Crystal record: FeCoPt6 (R-3m)

This crystal was modelled from FePt3 (Pm-3m) by making a 2 + 2 superlattice of Fe and Co (111) planes.

VASP relaxed the cell in PBEsol, with PBE PAW potentials (Fe, Co, Pt), a 450 eV cutoff, Gaussian smearing of 0.1 eV. A copy was also relaxed with r2SCAN (our DFT code) and rVV10 (our DFT code).

Computing times, on virtual CPUs of a shared AMD EPYC server
Method | k-points | One run
PBEsol (VASP) | 7×7×7 | not given
rVV10 (our DFT code) | 7×7×7 | 92 s on 8 CPUs
r2SCAN (our DFT code) | 7×7×7 | 2.3 min on 8 CPUs
PBEsol+DMFT (w2dynamics) | 8×8×8 | not given
One run is the wall time to compute the 16-atom cell from scratch, at fixed geometry with those k-points, plus any analysis of its bands, orbitals and charges, which differs between methods. DMFT's k-points and times are for primitive cells, which can have fewer atoms, and one run covers its bands and all the iterations of its loop.

The anisotropy is the energy with the spins across an axis, as a mean over such directions, less that with them along it. Here that axis is the crystal's main axis of symmetry. It is the spin-orbit part alone, with no dipolar or shape energy, for a perfectly ordered crystal at 0 K, from the magnetic force theorem on a finer k-mesh than the one listed (in the first method, 13×13×13). In tests on 17 metals, PBEsol gave the measured sign for 16, but came within a factor of two for only 10. Bulk FeCoPt6 (2 + 2 superlattice) was computed with parallel spins. At its relaxed geometry under PBEsol, the lower of two antiparallel starts ends within 15 meV per magnetic atom, so the true order is left open.

Method | Formation energy (eV/atom) | Spin moment per atom (μB) | Volume per atom (Å³) | Magnetocrystalline anisotropy (positive for an easy axis), in meV/atom
PBEsol | −0.109 | 0.84 | 14.17 | 0.082
r2SCAN | −0.216 | 0.96 | 14.62 | −0.130
rVV10 | −0.096 | 0.88 | 15.23 | −0.004

It has no band gap in PBEsol, and the states at the Fermi level are mainly Pt d and Co d. Dynamical mean-field theory (PBEsol+DMFT in w2dynamics; U = 7.3 eV and J = 0.88 eV on Co d; U = 6.6 eV and J = 0.82 eV on Fe d) describes the paramagnet at 600 K. Such results depend on U and J. The paramagnet is a bad metal, in which d electrons of Co and Fe scatter too strongly to form quasiparticles, so it has no mass enhancement. It has unscreened d moments of up to 2.9 μB.

At 0 K, PBEsol in our DFT code finds no imaginary vibration at the zone centre.

Trigonal, R-3m (No. 166, hexagonal axes), with a = 5.434 Å, c = 26.597 Å
Co 6c (0, 0, 0.1253)
Fe 6c (0, 0, 0.3751)
Pt 18h (0.5001, 0.0002, 0.1250), 18h (0.3332, 0.1666, 0.0417)